Relaxed structures: KBiS2

Films of KBiS2 with (11-20) faces were cut to different thicknesses. Each has the bulk's composition, and bare surfaces. The in-plane lattice was held at the bulk's, and all atoms relaxed.

KBiS2 (R-3m), relaxed in PBEsol+D3(BJ) (SIESTA):
{"group": "R-3m", "cell": {"a": 4.065, "c": 21.697}, "sites": [["Bi", "3a", 0, 0, 0], ["K", "3b", 0, 0, 0.5], ["S", "6c", 0, 0, 0.26]]}

The (11-20) surface of KBiS2 (R-3m), 4.2 Å film, relaxed in r2SCAN (VASP):
8
Lattice="7.7728 -0.0004 0 -2.1917 6.8053 0 0 0 15.0786" pbc="T T F"
K 3.886 0 6.353
S 1.144 1.611 6.739
S 4.437 5.194 6.739
Bi -1.096 3.403 6.771
Bi 0 0 8.308
S 5.533 1.792 8.34
S 0.048 5.013 8.34
K 2.791 3.402 8.725

The (11-20) surface of KBiS2 (R-3m), 4.2 Å film, relaxed in PBEsol+D3(BJ) (SIESTA):
8
Lattice="7.605 -0.0165 0 -2.1585 6.7021 0 0 0 15.0786" pbc="T T F"
K 3.803 -0.008 6.325
S 1.17 1.612 6.72
Bi -1.079 3.351 6.75
S 4.276 5.074 6.72
Bi 0 0 8.329
S 5.356 1.723 8.358
S 0.091 4.963 8.358
K 2.723 3.343 8.753

The (11-20) surface of KBiS2 (R-3m), 6.2 Å film, relaxed in r2SCAN (VASP):
12
Lattice="7.7728 -0.0004 0 -2.1917 6.8053 0 0 0 17.1573" pbc="T T F"
K 3.886 0 6.308
S 1.031 1.701 6.598
S 4.55 5.104 6.598
Bi -1.096 3.403 6.693
Bi 0 0 8.579
S 5.538 1.839 8.579
K 2.791 3.402 8.579
S 0.043 4.966 8.579
Bi -1.096 3.403 10.465
S 1.031 1.701 10.56
S 4.55 5.104 10.56
K 3.886 0 10.849

The (11-20) surface of KBiS2 (R-3m), 6.2 Å film, relaxed in PBEsol+D3(BJ) (SIESTA):
12
Lattice="7.605 -0.0165 0 -2.1585 6.7021 0 0 0 17.1573" pbc="T T F"
K 3.803 -0.008 6.335
S 1.05 1.665 6.578
S 4.396 5.021 6.578
Bi -1.079 3.351 6.664
Bi 0 0 8.579
S 5.361 1.754 8.579
K 2.723 3.343 8.579
S 0.085 4.931 8.579
Bi -1.079 3.351 10.493
S 1.05 1.665 10.579
S 4.396 5.021 10.579
K 3.803 -0.008 10.822

The (11-20) surface of KBiS2 (R-3m), 8.3 Å film, relaxed in r2SCAN (VASP):
16
Lattice="7.7728 -0.0004 0 -2.1917 6.8053 0 0 0 19.2359" pbc="T T F"
K 3.886 0 6.176
S 1.129 1.639 6.595
S 4.453 5.166 6.595
Bi -1.096 3.403 6.692
Bi 0 0 8.225
S 5.507 1.775 8.277
S 0.074 5.03 8.277
K 2.791 3.402 8.62
K 3.886 0 10.616
S 1.17 1.628 10.959
Bi -1.096 3.403 11.011
S 4.411 5.177 10.959
Bi 0 0 12.544
S 5.548 1.763 12.641
S 0.033 5.041 12.641
K 2.791 3.402 13.06

The (11-20) surface of KBiS2 (R-3m), 8.3 Å film, relaxed in PBEsol+D3(BJ) (SIESTA):
16
Lattice="7.605 -0.0165 0 -2.1585 6.7021 0 0 0 19.2359" pbc="T T F"
K 3.803 -0.008 6.3
S 1.14 1.628 6.633
S 4.307 5.058 6.633
Bi -1.079 3.351 6.751
Bi 0 0 8.354
S 5.35 1.729 8.422
S 0.097 4.957 8.422
K 2.723 3.343 8.628
K 3.803 -0.008 10.608
S 1.176 1.606 10.814
S 4.27 5.08 10.814
Bi -1.079 3.351 10.881
Bi 0 0 12.485
S 5.386 1.707 12.602
S 0.061 4.979 12.602
K 2.723 3.343 12.936
